Hexagonal Ti2RhCuAl2 from first principles

Ti2RhCuAl2 was derived from Ti2PtCuAl2 (P-6m2) by replacing Pt by Rh.

How was it computed?
r2SCAN: meta-GGA DFT (our DFT code), gave the structure
HSE06: hybrid DFT (our DFT code), relaxed for itself

Computing times, on virtual CPUs of a shared AMD EPYC server
Method | k-points | One run
r2SCAN (our DFT code) | 10×10×7 | 36 s on 1 CPU
TM (VASP) | 10×10×7 | not given
r2SCAN+SOC (our DFT code) | 10×10×7 | 1.9 min on 1 CPU
HSE06 (our DFT code) | 8×8×6 | 75 s on 4 CPUs
HSEsol+SOC (our DFT code) | 8×8×6 | 3.1 min on 16 CPUs
One run is the wall time to compute the 6-atom cell from scratch, at fixed geometry with those k-points, plus any analysis of its bands, orbitals and charges, which differs between methods.

The plasma energy is the unscreened one, from the bands' slopes on the Fermi surface, which was sampled on a fine grid of its own, and not on the k-mesh. It is not the plasmon's energy, which is shifted by transitions between bands. Among metals that have been measured, Drude fits to optical data mostly come within 10% of such values for simple and noble metals. They are up to about 40% lower for transition metals and their compounds, and lower still for strongly correlated ones. The mean over directions is a root mean square, and can be far from the value in any one direction: here the values in the basal plane and along c differ by a factor of up to 2.0. The product ρλ of resistivity and mean free path follows from the Fermi surface alone, which was sampled on a fine grid of its own, and not on the k-mesh. It assumes one mean free path λ for all electrons, and gives neither ρ nor λ by itself. The smaller it is, the less resistivity a thin film's or wire's surfaces add. As a guide to real films it is rough: among metals that have been measured, fits to resistivity against thickness match it for some, and are larger for most, at times tenfold. The mean over directions is a harmonic one, and can be far from the value in any one direction: here the values in the basal plane and along c differ by a factor of up to 3.9. HSE06 tends to make a metal's bands too wide and its moments too large, so a GGA is often nearer to measurement.

Where are the atoms?
{"space_group": "P-6m2 (No. 187)", "abc_angstrom": [4.362, 4.362, 5.32], "angles": [90, 90, 120], "sites": [["Al", "1d", 0.3333, 0.6667, 0.5], ["Al", "1e", 0.6667, 0.3333, 0], ["Ti", "2g", 0, 0, 0.2418], ["Cu", "1f", 0.6667, 0.3333, 0.5], ["Rh", "1c", 0.3333, 0.6667, 0]]}

What does the calculation predict?
Property | r2SCAN | HSE06
Formation energy (eV/atom) | −0.560 | −0.589
Volume per atom (Å³) | 14.61 | 14.58
Drude plasma energy (mean over directions), in eV | 3.97 | n/a
Resistivity times mean free path, ρλ (mean over directions), in 10⁻¹⁶ Ω m² | 10.6 | n/a

It has no band gap in r2SCAN. It has none in HSE06 or HSEsol+SOC either.

What is known of its stability?
At 0 K, HSE06 finds it unstable, with imaginary vibration at the zone centre (down to 52i cm⁻¹).